Hg2ZnSe3 (P-3m1)

Hg2ZnSe3 was modelled from Hg2ZnTe3 (P-3m1; itself made from HgTe by substitution) by replacing Te by Se.

Method
The geometry is from r2SCAN (our DFT code, 500 eV cutoff) under symmetry constraints. Single-point runs followed with the hybrid HSE06 (our DFT code). Values from PBEsol (GPAW) and the machine-learned potential PET-OMAD-S follow a separate relaxation.

Computing times, on virtual CPUs of a shared AMD EPYC server
Method | k-points | One run
r2SCAN (our DFT code) | 10×10×4 | 55 s on 1 CPU
r2SCAN (VASP) | 10×10×4 | not given
PBEsol (GPAW) | 10×10×4 | not given
MGGAC (VASP) | 10×10×4 | not given
rSCAN (GPAW) | 10×10×4 | not given
HISS (our DFT code) | 8×8×3 | 58 s on 4 CPUs
HSE06 (our DFT code) | 8×8×3 | 56 s on 4 CPUs
PET-OMAD-S | n/a | under 1 s on 1 CPU
One run is the wall time to compute the 6-atom cell from scratch, at fixed geometry with those k-points, plus any analysis of its bands, orbitals and charges, which differs between methods.

A machine-learned potential finds that this structure, once disturbed, distorts and gains at least 155 meV per atom. HSE06 tends to make a metal's bands too wide and its moments too large, so a GGA is often nearer to measurement. The density of states is a broadened average over interpolated bands, and can be 20% or more from the value at the Fermi level itself.

Structure
The crystal is trigonal (P-3m1). Its primitive cell in extended XYZ format, in Å:
6
Lattice="3.9459 0 0 -1.973 3.4173 0 0 0 9.8014" pbc="T T T"
Zn 0 0 4.901
Se 0 0 0
Se 1.973 1.139 3.469
Se 0 2.278 6.332
Hg 1.973 1.139 8.102
Hg 0 2.278 1.7

Properties
Property | r2SCAN | HSE06 | PBEsol | PET-OMAD-S
Formation energy (eV/atom) | −0.233 | n/a | −0.210 | −0.200
Volume per atom (Å³) | 22.03 | n/a | 21.36 | 21.22
Density of states at E_F (states/eV per atom) | 0.43 | 0.36 | 0.44 | n/a

It has no band gap in r2SCAN, and the states at the Fermi level are mainly Se p. It has none in HISS or HSE06 either.

Stability
At 0 K, PET-OMAD-S finds it unstable, with imaginary vibration at the zone centre (down to 58i cm⁻¹).